Relaxed structures: Cd2HgSe3

One point defect at a time was put into Cd2HgSe3: Cd vacancy (site 2 of 2); Cd-on-Hg antisite (site 2 of 2). The perfect cell has 24 atoms. Its lattice was held, and the atoms relaxed.

Cd2HgSe3 (R3), relaxed in r2SCAN:
{"group": "R3", "cell": {"a": 7.535, "c": 21.309}, "sites": [["Cd", "3a", 0, 0, 0.4995], ["Cd", "9b", 0.0002, 0.3327, 0.3337], ["Hg", "3a", 0, 0, 0.166], ["Hg", "3a", 0, 0, 0.8333], ["Se", "3a", 0, 0, 0.0403], ["Se", "3a", 0, 0, 0.3748], ["Se", "3a", 0, 0, 0.7075], ["Se", "9b", 0.0022, 0.3352, 0.2086]]}

Cd2HgSe3 (R3), relaxed in PBEsol:
{"group": "R3", "cell": {"a": 7.471, "c": 21.139}, "sites": [["Cd", "3a", 0, 0, 0.4995], ["Cd", "9b", 0.0003, 0.3329, 0.3336], ["Hg", "3a", 0, 0, 0.1661], ["Hg", "3a", 0, 0, 0.8334], ["Se", "3a", 0, 0, 0.0404], ["Se", "3a", 0, 0, 0.3748], ["Se", "3a", 0, 0, 0.7076], ["Se", "9b", 0.0021, 0.335, 0.2086]]}

Cd2HgSe3 (R3), relaxed in r2SCAN+D3(BJ):
{"group": "R3", "cell": {"a": 7.492, "c": 21.199}, "sites": [["Cd", "3a", 0, 0, 0.4995], ["Cd", "9b", 0.0003, 0.3327, 0.3336], ["Hg", "3a", 0, 0, 0.1659], ["Hg", "3a", 0, 0, 0.8333], ["Se", "3a", 0, 0, 0.0402], ["Se", "3a", 0, 0, 0.3748], ["Se", "3a", 0, 0, 0.7075], ["Se", "9b", 0.0023, 0.3352, 0.2087]]}

A neutral Cd vacancy (site 2 of 2) in Cd2HgSe3 (R3), 24-atom cell, spin-polarized, relaxed in r2SCAN:
23
Lattice="-7.5351 0 0 3.7676 -6.5256 0 3.7676 -2.1752 14.2057" pbc="T T T"
Se -1.243 -6.527 2.636
Se 2.506 -4.339 2.636
Se -1.263 -2.186 2.636
Hg 3.768 -6.526 3.567
Hg 0 -4.35 3.621
Cd -3.768 -2.175 3.575
Se 3.768 -6.526 6.245
Se -3.768 -2.175 6.248
Se 0 -4.35 6.294
Cd -1.261 -6.539 7.218
Cd 2.526 -4.348 7.218
Cd -1.265 -2.164 7.218
Se -1.395 -6.527 9.861
Se 2.583 -4.47 9.861
Se -1.188 -2.054 9.861
Hg 0 -4.35 10.491
Hg -3.768 -2.175 10.503
Se 3.768 -6.526 13.193
Se 0 -4.35 13.296
Se -3.768 -2.175 13.3
Cd 2.541 -8.651 14.12
Cd 6.222 -6.525 14.12
Cd 2.54 -4.4 14.12

A neutral Cd vacancy (site 2 of 2) in Cd2HgSe3 (R3), 24-atom cell, spin-polarized, relaxed in PBEsol:
23
Lattice="-7.4708 0 0 3.7354 -6.4699 0 3.7354 -2.1566 14.0924" pbc="T T T"
Se -1.233 -6.469 2.611
Se 2.484 -4.303 2.611
Se -1.251 -2.167 2.611
Hg 3.735 -6.47 3.542
Cd -3.735 -2.157 3.548
Hg 0 -4.313 3.592
Se 3.735 -6.47 6.199
Se 0 -4.313 6.245
Se -3.735 -2.157 6.201
Cd -1.248 -6.483 7.174
Cd 2.503 -4.309 7.174
Cd -1.255 -2.148 7.174
Se -1.404 -6.472 9.795
Se 2.571 -4.45 9.795
Se -1.167 -2.019 9.795
Hg 0 -4.313 10.411
Hg -3.735 -2.157 10.42
Se 3.735 -6.47 13.019
Se 0 -4.313 13.187
Se -3.735 -2.157 13.191
Cd 2.529 -8.56 14.004
Cd 6.149 -6.47 14.004
Cd 2.529 -4.38 14.004

A neutral Cd vacancy (site 2 of 2) in Cd2HgSe3 (R3), 24-atom cell, spin-polarized, relaxed in r2SCAN+D3(BJ):
23
Lattice="-7.4922 0 0 3.7461 -6.4884 0 3.7461 -2.1628 14.1326" pbc="T T T"
Se -1.23 -6.486 2.615
Se 2.486 -4.311 2.615
Se -1.256 -2.18 2.615
Hg 3.746 -6.488 3.53
Hg 0 -4.326 3.624
Cd -3.746 -2.163 3.561
Se 3.746 -6.488 6.201
Se -3.746 -2.163 6.222
Se 0 -4.326 6.28
Cd -1.263 -6.505 7.196
Cd 2.519 -4.33 7.196
Cd -1.256 -2.142 7.196
Se -1.424 -6.491 9.829
Se 2.587 -4.476 9.829
Se -1.163 -2.01 9.829
Hg 0 -4.326 10.43
Hg -3.746 -2.163 10.445
Se 3.746 -6.488 13.061
Se 0 -4.326 13.226
Se -3.746 -2.163 13.234
Cd 2.535 -8.588 14.038
Cd 6.17 -6.487 14.038
Cd 2.533 -4.39 14.038

A neutral Cd-on-Hg antisite (site 2 of 2) in Cd2HgSe3 (R3), 24-atom cell, relaxed in r2SCAN:
24
Lattice="-7.5351 0 0 3.7676 -6.5256 0 3.7676 -2.1752 14.2057" pbc="T T T"
Cd -1.252 -6.522 0
Cd 2.507 -4.349 0
Cd -1.255 -2.18 0
Se -1.262 -6.538 2.664
Se 2.525 -4.35 2.664
Se -1.263 -2.164 2.664
Cd 3.768 -6.526 3.55
Hg 0 -4.35 3.564
Cd -3.768 -2.175 3.554
Se 3.768 -6.526 6.212
Se 0 -4.35 6.245
Se -3.768 -2.175 6.216
Cd -1.259 -6.532 7.093
Cd 2.519 -4.35 7.093
Cd -1.26 -2.169 7.093
Se -1.273 -6.528 9.758
Se 2.522 -4.364 9.758
Se -1.249 -2.159 9.758
Cd 3.768 -6.526 10.67
Hg 0 -4.35 10.655
Hg -3.768 -2.175 10.665
Se 3.768 -6.526 13.328
Se 0 -4.35 13.339
Se -3.768 -2.175 13.346

A neutral Cd-on-Hg antisite (site 2 of 2) in Cd2HgSe3 (R3), 24-atom cell, relaxed in PBEsol:
24
Lattice="-7.4708 0 0 3.7354 -6.4699 0 3.7354 -2.1566 14.0924" pbc="T T T"
Cd -1.242 -6.468 0.001
Cd 2.487 -4.311 0.001
Cd -1.245 -2.16 0.001
Se -1.25 -6.481 2.644
Se 2.503 -4.312 2.644
Se -1.252 -2.146 2.644
Cd 3.735 -6.47 3.521
Hg 0 -4.313 3.534
Cd -3.735 -2.157 3.527
Se 3.735 -6.47 6.162
Se 0 -4.313 6.193
Se -3.735 -2.157 6.168
Cd -1.249 -6.475 7.038
Cd 2.497 -4.314 7.038
Cd -1.248 -2.15 7.038
Se -1.262 -6.472 9.681
Se 2.5 -4.327 9.681
Se -1.239 -2.141 9.681
Cd 3.735 -6.47 10.587
Hg 0 -4.313 10.567
Hg -3.735 -2.157 10.577
Se 3.735 -6.47 13.223
Se 0 -4.313 13.229
Se -3.735 -2.157 13.236

A neutral Cd-on-Hg antisite (site 2 of 2) in Cd2HgSe3 (R3), 24-atom cell, relaxed in r2SCAN+D3(BJ):
24
Lattice="-7.4922 0 0 3.7461 -6.4884 0 3.7461 -2.1628 14.1326" pbc="T T T"
Cd -1.244 -6.485 0
Cd 2.493 -4.323 0
Cd -1.248 -2.168 0
Se -1.254 -6.5 2.65
Se 2.511 -4.324 2.65
Se -1.256 -2.152 2.65
Cd 3.746 -6.488 3.531
Hg 0 -4.326 3.548
Cd -3.746 -2.163 3.537
Se 3.746 -6.488 6.178
Se 0 -4.326 6.214
Se -3.746 -2.163 6.183
Cd -1.253 -6.495 7.057
Cd 2.506 -4.326 7.057
Cd -1.253 -2.156 7.057
Se -1.266 -6.491 9.707
Se 2.508 -4.34 9.707
Se -1.242 -2.146 9.707
Cd 3.746 -6.488 10.617
Hg 0 -4.326 10.599
Hg -3.746 -2.163 10.612
Se 3.746 -6.488 13.259
Se 0 -4.326 13.269
Se -3.746 -2.163 13.278
